Computed properties of SbGa4As5 (Cm)

This crystal was built from InGa4As5 (R3m; itself made from GaAs by substitution) by replacing In by Sb.

Method
Structure relaxed by PBE in the program VASP. Relaxed separately: the machine-learned potential MACE-MPA-0.

Computing times, on virtual CPUs of a shared server
Method | k-points | One run
PBE (VASP) | 8×8×8 | 2.8 min on 8 CPUs
r2SCAN (VASP) | 8×8×8 | 5.6 min on 16 CPUs
MACE-MPA-0 | n/a | under 1 s on 1 CPU
One run is the wall time to compute the 10-atom cell from scratch, at fixed geometry with those k-points, plus any analysis of its bands, orbitals and charges, which differs between methods.

An atom moved by 1.0 Å as the cell relaxed, so its bonds may not be those that it was built with. A machine-learned potential finds that this structure, once disturbed, distorts and gains at least 24 meV per atom. The relaxed crystal lies within 0.1 Å of the higher symmetry R3m. In a test of crystals so near a higher symmetry, about one in twenty had stopped over 1 meV per atom short of its minimum. The density of states is a broadened average over interpolated bands, and can be 20% or more from the value at the Fermi level itself.

Structure
data_SbGa4As5
_symmetry_space_group_name_H-M 'Cm'
_symmetry_Int_Tables_number 8
_cell_length_a 7.007
_cell_length_b 4.047
_cell_length_c 17.619
_cell_angle_alpha 90
_cell_angle_beta 97.75
_cell_angle_gamma 90
loop_
_atom_site_label
_atom_site_fract_x
_atom_site_fract_y
_atom_site_fract_z
Ga1 0.0102 0 0.0047
Ga2 0.2785 0 0.8139
Ga3 0.4727 0 0.3866
Ga4 0.742 0 0.1956
As1 0.961 0 0.8607
As2 0.2282 0 0.6692
As3 0.1572 0 0.4399
As4 0.4246 0 0.2426
As5 0.6929 0 0.0518
Sb1 0.5327 0 0.5849

Stability
At 0 K, MACE-MPA-0 finds almost no stiffness against one strain.

Properties
Property | Method and value
Formation energy (eV/atom) | PBE gives −0.208, MACE-MPA-0 gives −0.213
Volume per atom (Å³) | PBE gives 24.75, MACE-MPA-0 gives 24.95
Density of states at E_F (states/eV per atom) | PBE gives 0.11

It has no band gap in PBE.